Relaxed structures: Pd7Ni

In Pd7Ni, the spins of the Ni atoms were started parallel, alternating in sign from one plane of Ni to the next, or absent. The atoms, the lattice and the sizes of the moments relaxed in each state.

Pd7Ni (Fm-3m), spins ferromagnetic, relaxed in r2SCAN (VASP) (doubtful):
{"group": "Fm-3m", "cell": {"a": 7.755}, "sites": [["Ni", "4a", 0, 0, 0], ["Pd", "4b", 0, 0, 0.5], ["Pd", "24d", 0, 0.25, 0.25]]}

Pd7Ni (started in Fm-3m), spins alternating (001) planes, relaxed in PBEsol (VASP):
{"group": "I4/mmm", "cell": {"a": 5.425, "c": 7.664}, "sites": [["Ni", "2a", 0, 0, 0], ["Pd", "2b", 0, 0, 0.5], ["Pd", "4c", 0, 0.5, 0], ["Pd", "8f", 0.25, 0.25, 0.25]]}

Pd7Ni (started in Fm-3m), spins alternating (111) planes, relaxed in PBEsol (VASP):
{"group": "R-3m", "cell": {"a": 5.422, "c": 13.302}, "sites": [["Ni", "3a", 0, 0, 0], ["Pd", "3b", 0, 0, 0.5], ["Pd", "9d", 0, 0.5, 0.5], ["Pd", "9e", 0, 0.5, 0]]}

Pd7Ni (Fm-3m), no spin, relaxed in PBEsol (VASP):
{"group": "Fm-3m", "cell": {"a": 7.666}, "sites": [["Ni", "4a", 0, 0, 0], ["Pd", "4b", 0, 0, 0.5], ["Pd", "24d", 0, 0.25, 0.25]]}

Pd7Ni (Fm-3m), no spin, relaxed in r2SCAN (VASP):
{"group": "Fm-3m", "cell": {"a": 7.739}, "sites": [["Ni", "4a", 0, 0, 0], ["Pd", "4b", 0, 0, 0.5], ["Pd", "24d", 0, 0.25, 0.25]]}
